Relaxed structures: Hf3SnO8

In Hf3SnO8, every Sn atom was replaced by Ti, Ge or Nb. Each began in the structure of Hf3SnO8, and the atoms and the lattice relaxed within its symmetry.

Hf3GeO8 (P-4m2), held on the lattice of Hf3SnO8, relaxed in PBEsol (VASP):
{"group": "P-4m2", "cell": {"a": 3.556, "c": 10.43}, "sites": [["Ge", "1b", 0.5, 0.5, 0], ["Hf", "1c", 0.5, 0.5, 0.5], ["Hf", "2e", 0, 0, 0.2495], ["O", "2g", 0, 0.5, 0.0851], ["O", "2g", 0, 0.5, 0.3436], ["O", "2g", 0, 0.5, 0.5946], ["O", "2g", 0, 0.5, 0.8423]]}
